Relaxed structures: MnGa2

In MnGa2, every Ga atom was replaced by Al or In. Each began in the structure of MnGa2, and the atoms and the lattice relaxed within its symmetry.

MnGa2 (P4/mmm), spin-polarized, relaxed in r2SCAN (VASP):
{"group": "P4/mmm", "cell": {"a": 4.318, "c": 2.623}, "sites": [["Ga", "2e", 0, 0.5, 0.5], ["Mn", "1a", 0, 0, 0]]}

MnGa2 (P4/mmm), spin-polarized, relaxed in PBEsol (VASP):
{"group": "P4/mmm", "cell": {"a": 4.201, "c": 2.607}, "sites": [["Ga", "2e", 0, 0.5, 0.5], ["Mn", "1a", 0, 0, 0]]}

MnGa2 (P4/mmm), spin-polarized, relaxed in optPBE-vdW (VASP):
{"group": "P4/mmm", "cell": {"a": 4.287, "c": 2.649}, "sites": [["Ga", "2e", 0, 0.5, 0.5], ["Mn", "1a", 0, 0, 0]]}

MnAl2 (P4/mmm), spin-polarized, relaxed in r2SCAN (VASP):
{"group": "P4/mmm", "cell": {"a": 4.284, "c": 2.659}, "sites": [["Al", "2e", 0, 0.5, 0.5], ["Mn", "1a", 0, 0, 0]]}

MnAl2 (P4/mmm), spin-polarized, relaxed in optPBE-vdW (VASP):
{"group": "P4/mmm", "cell": {"a": 4.255, "c": 2.671}, "sites": [["Al", "2e", 0, 0.5, 0.5], ["Mn", "1a", 0, 0, 0]]}

MnIn2 (P4/mmm), spin-polarized, unstable to distortion according to a learned potential, relaxed in PBEsol (VASP):
{"group": "P4/mmm", "cell": {"a": 4.611, "c": 2.873}, "sites": [["In", "2e", 0, 0.5, 0.5], ["Mn", "1a", 0, 0, 0]]}

MnIn2 (P4/mmm), spin-polarized, unstable to distortion according to a learned potential, relaxed in optPBE-vdW (VASP):
{"group": "P4/mmm", "cell": {"a": 4.722, "c": 2.932}, "sites": [["In", "2e", 0, 0.5, 0.5], ["Mn", "1a", 0, 0, 0]]}

MnAl2 (P4/mmm), held on the lattice of MnGa2, spin-polarized, relaxed in r2SCAN (VASP):
{"group": "P4/mmm", "cell": {"a": 4.318, "c": 2.623}, "sites": [["Al", "2e", 0, 0.5, 0.5], ["Mn", "1a", 0, 0, 0]]}

MnAl2 (P4/mmm), held on the lattice of MnGa2, spin-polarized, relaxed in PBEsol (VASP):
{"group": "P4/mmm", "cell": {"a": 4.201, "c": 2.607}, "sites": [["Al", "2e", 0, 0.5, 0.5], ["Mn", "1a", 0, 0, 0]]}

MnAl2 (P4/mmm), held on the lattice of MnGa2, spin-polarized, relaxed in optPBE-vdW (VASP):
{"group": "P4/mmm", "cell": {"a": 4.287, "c": 2.649}, "sites": [["Al", "2e", 0, 0.5, 0.5], ["Mn", "1a", 0, 0, 0]]}
